Crystal record: Ta2NbSe4 (Pm)

This crystal was built from Nb3Te4 (P63/m) by replacing 66.7% of the Nb by Ta in an ordered pattern, then replacing Te by Se.

How was it computed?
Structure relaxed by r2SCAN in the program VASP. Also run on that structure: LDA (VASP). Relaxed separately: PBEsol (GPAW) and the machine-learned potential PET-MAD-S 1.6.

Computing times, on virtual CPUs of a shared Intel Xeon server
Method | k-points | One run
r2SCAN (VASP) | 3×3×8 | not given
r2SCAN (GPAW) | 3×3×8 | 12 min on 8 CPUs
PBEsol (GPAW) | 3×3×8 | 2.4 min on 4 CPUs
LDA (VASP) | 3×3×8 | not given
PET-MAD-S 1.6 | n/a | under 1 s on 1 CPU
One run is the wall time to compute the 14-atom cell from scratch, at fixed geometry with those k-points, plus any analysis of its bands, orbitals and charges, which differs between methods.

The density of states is a broadened average over interpolated bands, and can be 20% or more from the value at the Fermi level itself.

What does the calculation predict?
Property | r2SCAN | PBEsol | PET-MAD-S 1.6 | LDA
Formation energy (eV/atom) | −0.901 | −0.836 | −0.923 | n/a
Volume per atom (Å³) | 21.87 | 21.06 | 21.78 | n/a
Bulk modulus (GPa) | n/a | n/a | 74 | n/a
Density of states within 0.4 eV of E_F (states/eV per atom) | 0.38 | 0.39 | n/a | 0.44

It has no band gap in r2SCAN, and the states at the Fermi level are mainly Ta d and Nb d.

What is known of its stability?
At 0 K, PET-MAD-S 1.6 finds no imaginary vibration in a supercell of 56 atoms.

Where are the atoms?
The crystal is monoclinic (Pm). Its primitive cell in POSCAR format:
Ta2NbSe4
1.0
10.1304 -0.0073 0
-5.0715 8.7664 0
0 0 3.4489
Ta Nb Se
4 2 8
Direct
0.8966 0.5136 0.75
0.5143 0.6177 0.25
0.6177 0.1045 0.75
0.383 0.8949 0.25
0.1034 0.4854 0.25
0.4859 0.3818 0.75
0.3342 0.667 0.75
0.6673 0.3339 0.25
0.7217 0.6607 0.75
0.2795 0.3428 0.25
0.6599 0.9383 0.25
0.3403 0.0601 0.75
0.9349 0.2781 0.75
0.0613 0.7213 0.25